Relaxed structures: MgZn2S3

Films of MgZn2S3 with (100) faces were cut to different thicknesses. Each has the bulk's composition, and bare surfaces. Indices refer to the conventional cell of the ordered crystal (Cmc21). On the hexagonal axes of the simpler crystal in which Mg and Zn aren't told apart, (100) is of the type {11-20}. The in-plane lattice was held at the bulk's, and all atoms relaxed.

MgZn2S3 (Cmc21), relaxed in HSE06 (our DFT code):
{"group": "Cmc2_1", "cell": {"a": 11.699, "b": 6.755, "c": 6.339}, "sites": [["Mg", "4a", 0, 0.17, 0.4995], ["S", "4a", 0, 0.1765, 0.8861], ["S", "8b", 0.1719, 0.3387, 0.3725], ["Zn", "8b", 0.1683, 0.3347, 0.0007]]}

The (100) surface of MgZn2S3 (Cmc21), 5.8 Å film, relaxed in HSE06 (our DFT code):
12
Lattice="6.3395 0 0 0 6.7548 0 0 0 17.0211" pbc="T T F"
S 2.313 1.207 6.421
S 5.483 5.548 6.421
Zn 0.167 0.739 6.897
Zn 3.337 6.015 6.897
S 5.523 2.126 8.511
Mg 3.033 2.262 8.511
Mg 6.203 4.493 8.511
S 2.353 4.629 8.511
Zn 0.167 0.739 10.124
Zn 3.337 6.015 10.124
S 2.313 1.207 10.6
S 5.483 5.548 10.6

The (100) surface of MgZn2S3 (Cmc21), 5.8 Å film, relaxed in PBEsol (GPAW):
12
Lattice="6.2829 0 0 0 6.6931 0 0 0 17.0211" pbc="T T F"
S 2.288 1.2 6.403
S 5.43 5.493 6.403
Zn 0.177 0.708 6.932
Zn 3.319 5.985 6.932
S 5.476 2.092 8.511
Mg 2.989 2.228 8.511
Mg 6.13 4.465 8.511
S 2.335 4.601 8.511
Zn 0.177 0.708 10.089
Zn 3.319 5.985 10.089
S 2.288 1.2 10.618
S 5.43 5.493 10.618

The (100) surface of MgZn2S3 (Cmc21), 5.8 Å film, relaxed in r2SCAN (our DFT code):
12
Lattice="6.3176 0 0 0 6.7221 0 0 0 17.0211" pbc="T T F"
S 2.3 1.197 6.42
S 5.459 5.525 6.42
Zn 0.172 0.725 6.916
Zn 3.331 5.998 6.916
S 5.505 2.109 8.511
Mg 3.021 2.249 8.511
Mg 6.18 4.473 8.511
S 2.346 4.613 8.511
Zn 0.172 0.725 10.105
Zn 3.331 5.998 10.105
S 2.3 1.197 10.601
S 5.459 5.525 10.601

The (100) surface of MgZn2S3 (Cmc21), 11.6 Å film, relaxed in HSE06 (our DFT code):
24
Lattice="6.3395 0 0 0 6.7548 0 0 0 22.8162" pbc="T T F"
S 2.354 1.172 6.383
S 5.524 5.582 6.383
Zn 0.218 0.747 6.937
Zn 3.388 6.007 6.937
Mg 3.104 2.254 8.41
Mg 6.274 4.501 8.41
S 5.568 2.158 8.494
S 2.398 4.597 8.494
S 2.318 1.109 10.462
Zn 6.294 1.107 10.489
Zn 3.124 5.647 10.489
S 5.488 5.646 10.462
Zn 3.124 2.27 12.327
Zn 6.294 4.485 12.327
S 5.488 2.268 12.354
S 2.318 4.486 12.354
S 2.398 1.219 14.322
S 5.568 5.535 14.322
Mg 6.274 1.124 14.406
Mg 3.104 5.631 14.406
Zn 3.388 2.63 15.879
Zn 0.218 4.125 15.879
S 5.524 2.205 16.433
S 2.354 4.55 16.433

The (100) surface of MgZn2S3 (Cmc21), 11.6 Å film, relaxed in PBEsol (GPAW):
24
Lattice="6.2829 0 0 0 6.6931 0 0 0 22.8162" pbc="T T F"
S 2.333 1.163 6.389
S 5.475 5.53 6.389
Zn 0.231 0.719 6.991
Zn 3.372 5.974 6.991
Mg 3.066 2.223 8.435
Mg 6.207 4.47 8.435
S 5.527 2.121 8.522
S 2.386 4.572 8.522
S 2.286 1.09 10.488
Zn 6.236 1.093 10.501
Zn 3.095 5.6 10.501
S 5.428 5.603 10.488
Zn 3.095 2.253 12.315
S 5.428 2.256 12.329
S 2.286 4.437 12.329
Zn 6.236 4.44 12.315
S 2.386 1.226 14.295
S 5.527 5.467 14.295
Mg 6.207 1.123 14.381
Mg 3.066 5.57 14.381
Zn 3.372 2.627 15.825
Zn 0.231 4.066 15.825
S 5.475 2.183 16.427
S 2.333 4.51 16.427

The (100) surface of MgZn2S3 (Cmc21), 11.6 Å film, relaxed in r2SCAN (our DFT code):
24
Lattice="6.3176 0 0 0 6.7221 0 0 0 22.8162" pbc="T T F"
S 2.341 1.162 6.396
S 5.499 5.56 6.396
Zn 0.222 0.735 6.968
Zn 3.381 5.987 6.968
Mg 3.093 2.24 8.424
Mg 6.251 4.482 8.424
S 5.553 2.14 8.511
S 2.394 4.582 8.511
S 2.306 1.1 10.476
Zn 6.274 1.099 10.497
Zn 3.116 5.623 10.497
S 5.464 5.622 10.476
Zn 3.116 2.262 12.319
S 5.464 2.261 12.34
S 2.306 4.461 12.34
Zn 6.274 4.46 12.319
S 2.394 1.221 14.305
S 5.553 5.501 14.305
Mg 6.251 1.121 14.392
Mg 3.093 5.601 14.392
Zn 3.381 2.626 15.848
Zn 0.222 4.096 15.848
S 5.499 2.199 16.42
S 2.341 4.523 16.42

The (100) surface of MgZn2S3 (Cmc21), 17.4 Å film, relaxed in HSE06 (our DFT code):
36
Lattice="6.3395 0 0 0 6.7548 0 0 0 28.6113" pbc="T T F"
S 2.373 1.174 6.359
S 5.543 5.581 6.359
Zn 0.236 0.748 6.906
Zn 3.406 6.007 6.906
Mg 3.12 2.251 8.391
Mg 6.289 4.504 8.391
S 5.584 2.16 8.46
S 2.415 4.595 8.46
S 2.335 1.107 10.446
Zn 6.312 1.108 10.45
Zn 3.142 5.647 10.45
S 5.505 5.648 10.446
Zn 3.138 2.261 12.328
S 5.496 2.285 12.302
S 2.326 4.47 12.302
Zn 6.307 4.494 12.328
Mg 6.305 1.143 14.306
S 2.415 1.196 14.306
Mg 3.135 5.612 14.306
S 5.585 5.559 14.306
Zn 3.138 2.261 16.283
S 5.496 2.285 16.309
S 2.326 4.47 16.309
Zn 6.307 4.494 16.283
S 2.335 1.107 18.165
Zn 6.312 1.108 18.162
Zn 3.142 5.647 18.162
S 5.505 5.648 18.165
S 5.584 2.16 20.151
Mg 3.12 2.251 20.22
Mg 6.289 4.504 20.22
S 2.415 4.595 20.151
Zn 0.236 0.748 21.705
Zn 3.406 6.007 21.705
S 2.373 1.174 22.253
S 5.543 5.581 22.253

The (100) surface of MgZn2S3 (Cmc21), 17.4 Å film, relaxed in PBEsol (GPAW):
36
Lattice="6.2829 0 0 0 6.6931 0 0 0 28.6113" pbc="T T F"
S 2.354 1.165 6.39
S 5.495 5.528 6.39
Zn 0.25 0.719 6.984
Zn 3.392 5.974 6.984
Mg 3.082 2.22 8.441
Mg 6.224 4.473 8.441
S 5.545 2.123 8.511
S 2.404 4.57 8.511
S 2.304 1.087 10.497
Zn 6.254 1.095 10.485
Zn 3.113 5.599 10.485
S 5.445 5.606 10.497
Zn 3.109 2.244 12.341
S 5.437 2.274 12.301
S 2.295 4.42 12.301
Zn 6.251 4.449 12.341
Mg 6.244 1.137 14.306
S 2.406 1.206 14.306
S 5.548 5.487 14.306
Mg 3.102 5.556 14.306
Zn 3.109 2.244 16.27
S 5.437 2.274 16.31
S 2.295 4.42 16.31
Zn 6.251 4.449 16.27
S 2.304 1.087 18.114
Zn 6.254 1.095 18.126
Zn 3.113 5.599 18.126
S 5.445 5.606 18.114
S 5.545 2.123 20.1
S 2.404 4.57 20.1
Mg 3.082 2.22 20.17
Mg 6.224 4.473 20.17
Zn 0.25 0.719 21.627
Zn 3.392 5.974 21.627
S 2.354 1.165 22.221
S 5.495 5.528 22.221

The (100) surface of MgZn2S3 (Cmc21), 17.4 Å film, relaxed in r2SCAN (our DFT code):
36
Lattice="6.3176 0 0 0 6.7221 0 0 0 28.6113" pbc="T T F"
S 2.36 1.163 6.386
S 5.519 5.559 6.386
Zn 0.24 0.735 6.951
Zn 3.399 5.987 6.951
Mg 3.108 2.237 8.419
Mg 6.267 4.485 8.419
S 5.569 2.142 8.491
S 2.41 4.58 8.491
S 2.322 1.097 10.474
Zn 6.292 1.1 10.471
Zn 3.133 5.622 10.471
S 5.481 5.625 10.474
Zn 3.129 2.252 12.335
S 5.472 2.279 12.303
S 2.313 4.443 12.303
Zn 6.288 4.47 12.335
Mg 6.284 1.139 14.306
S 2.413 1.2 14.306
S 5.572 5.522 14.306
Mg 3.125 5.583 14.306
Zn 3.129 2.252 16.276
S 5.472 2.279 16.308
S 2.313 4.443 16.308
Zn 6.288 4.47 16.276
S 2.322 1.097 18.138
Zn 6.292 1.1 18.14
Zn 3.133 5.622 18.14
S 5.481 5.625 18.138
S 5.569 2.142 20.121
S 2.41 4.58 20.121
Mg 3.108 2.237 20.192
Mg 6.267 4.485 20.192
Zn 0.24 0.735 21.66
Zn 3.399 5.987 21.66
S 2.36 1.163 22.225
S 5.519 5.559 22.225
